Relaxed structures: Mo4S2Se3Te3

In Mo4S2Se3Te3, one Te atom in 9 (site 1 of 3) was replaced by Sb or Bi. All runs used one cell of 36 atoms, in which the atoms and the lattice relaxed.

Mo4S2Se3Te3 (P3m1), relaxed in rev-vdW-DF2 (VASP):
{"group": "P3m1", "cell": {"a": 3.35, "c": 26.495}, "sites": [["Mo", "1b", "1/3", "2/3", 0.1263], ["Mo", "1b", "1/3", "2/3", 0.633], ["Mo", "1c", "2/3", "1/3", 0.3747], ["Mo", "1c", "2/3", "1/3", 0.8673], ["S", "1c", "2/3", "1/3", 0.1829], ["S", "1c", "2/3", "1/3", 0.6895], ["Se", "1b", "1/3", "2/3", 0.8051], ["Se", "1c", "2/3", "1/3", 0.0631], ["Se", "1c", "2/3", "1/3", 0.5697], ["Te", "1b", "1/3", "2/3", 0.3034], ["Te", "1b", "1/3", "2/3", 0.446], ["Te", "1b", "1/3", "2/3", 0.939]]}

Mo4S2Se3Te3 (P3m1), relaxed in LDA (CP2K):
{"group": "P3m1", "cell": {"a": 3.32, "c": 26.037}, "sites": [["Mo", "1b", "1/3", "2/3", 0.1267], ["Mo", "1b", "1/3", "2/3", 0.6339], ["Mo", "1c", "2/3", "1/3", 0.3744], ["Mo", "1c", "2/3", "1/3", 0.8662], ["S", "1c", "2/3", "1/3", 0.1835], ["S", "1c", "2/3", "1/3", 0.6906], ["Se", "1b", "1/3", "2/3", 0.8038], ["Se", "1c", "2/3", "1/3", 0.0632], ["Se", "1c", "2/3", "1/3", 0.5703], ["Te", "1b", "1/3", "2/3", 0.3024], ["Te", "1b", "1/3", "2/3", 0.4464], ["Te", "1b", "1/3", "2/3", 0.9387]]}

Sb substituting for Te (site 1 of 3) in Mo4S2Se3Te3 (P3m1), 1 in 9, relaxed in rev-vdW-DF2 (VASP):
{"group": "P31m", "cell": {"a": 5.78, "c": 26.569}, "sites": [["Mo", "1a", 0, 0, 0.1266], ["Mo", "1a", 0, 0, 0.633], ["Mo", "2b", "1/3", "2/3", 0.1269], ["Mo", "2b", "1/3", "2/3", 0.633], ["Mo", "3c", 0, 0.6666, 0.3749], ["Mo", "3c", 0, 0.6688, 0.8659], ["S", "3c", 0, 0.6667, 0.6894], ["S", "3c", 0, 0.6669, 0.1833], ["Sb", "1a", 0, 0, 0.943], ["Se", "1a", 0, 0, 0.8039], ["Se", "2b", "1/3", "2/3", 0.8041], ["Se", "3c", 0, 0.6665, 0.0635], ["Se", "3c", 0, 0.6666, 0.5698], ["Te", "1a", 0, 0, 0.3034], ["Te", "1a", 0, 0, 0.4462], ["Te", "2b", "1/3", "2/3", 0.3034], ["Te", "2b", "1/3", "2/3", 0.4462], ["Te", "2b", "1/3", "2/3", 0.9384]]}

Sb substituting for Te (site 1 of 3) in Mo4S2Se3Te3 (P3m1), 1 in 9, relaxed in LDA (CP2K):
{"group": "P31m", "cell": {"a": 5.724, "c": 26.109}, "sites": [["Mo", "1a", 0, 0, 0.1266], ["Mo", "1a", 0, 0, 0.634], ["Mo", "2b", "1/3", "2/3", 0.1268], ["Mo", "2b", "1/3", "2/3", 0.634], ["Mo", "3c", 0, 0.3307, 0.8653], ["Mo", "3c", 0, 0.3334, 0.3744], ["S", "3c", 0, 0.3332, 0.1835], ["S", "3c", 0, 0.3333, 0.6908], ["Sb", "1a", 0, 0, 0.9428], ["Se", "1a", 0, 0, 0.8029], ["Se", "2b", "1/3", "2/3", 0.8033], ["Se", "3c", 0, 0.3333, 0.063], ["Se", "3c", 0, 0.3334, 0.5704], ["Te", "1a", 0, 0, 0.3021], ["Te", "1a", 0, 0, 0.4464], ["Te", "2b", "1/3", "2/3", 0.3021], ["Te", "2b", "1/3", "2/3", 0.4464], ["Te", "2b", "1/3", "2/3", 0.9386]]}

Bi substituting for Te (site 1 of 3) in Mo4S2Se3Te3 (P3m1), 1 in 9, relaxed in rev-vdW-DF2 (VASP):
{"group": "P31m", "cell": {"a": 5.786, "c": 26.642}, "sites": [["Bi", "1a", 0, 0, 0.9465], ["Mo", "1a", 0, 0, 0.1277], ["Mo", "1a", 0, 0, 0.6323], ["Mo", "2b", "1/3", "2/3", 0.1281], ["Mo", "2b", "1/3", "2/3", 0.6323], ["Mo", "3c", 0, 0.3317, 0.8644], ["Mo", "3c", 0, 0.3333, 0.3752], ["S", "3c", 0, 0.333, 0.1843], ["S", "3c", 0, 0.3333, 0.6885], ["Se", "1a", 0, 0, 0.8029], ["Se", "2b", "1/3", "2/3", 0.8028], ["Se", "3c", 0, 0.3334, 0.5693], ["Se", "3c", 0, 0.3341, 0.0649], ["Te", "1a", 0, 0, 0.3041], ["Te", "1a", 0, 0, 0.4462], ["Te", "2b", "1/3", "2/3", 0.3041], ["Te", "2b", "1/3", "2/3", 0.4462], ["Te", "2b", "1/3", "2/3", 0.9366]]}

Bi substituting for Te (site 1 of 3) in Mo4S2Se3Te3 (P3m1), 1 in 9, relaxed in LDA (CP2K):
{"group": "P31m", "cell": {"a": 5.73, "c": 26.181}, "sites": [["Bi", "1a", 0, 0, 0.9463], ["Mo", "1a", 0, 0, 0.1276], ["Mo", "1a", 0, 0, 0.6333], ["Mo", "2b", "1/3", "2/3", 0.1279], ["Mo", "2b", "1/3", "2/3", 0.6334], ["Mo", "3c", 0, 0.6666, 0.3747], ["Mo", "3c", 0, 0.6688, 0.8639], ["S", "3c", 0, 0.6667, 0.6899], ["S", "3c", 0, 0.667, 0.1844], ["Se", "1a", 0, 0, 0.8021], ["Se", "2b", "1/3", "2/3", 0.8021], ["Se", "3c", 0, 0.666, 0.0644], ["Se", "3c", 0, 0.6666, 0.57], ["Te", "1a", 0, 0, 0.3029], ["Te", "1a", 0, 0, 0.4465], ["Te", "2b", "1/3", "2/3", 0.3028], ["Te", "2b", "1/3", "2/3", 0.4465], ["Te", "2b", "1/3", "2/3", 0.9369]]}
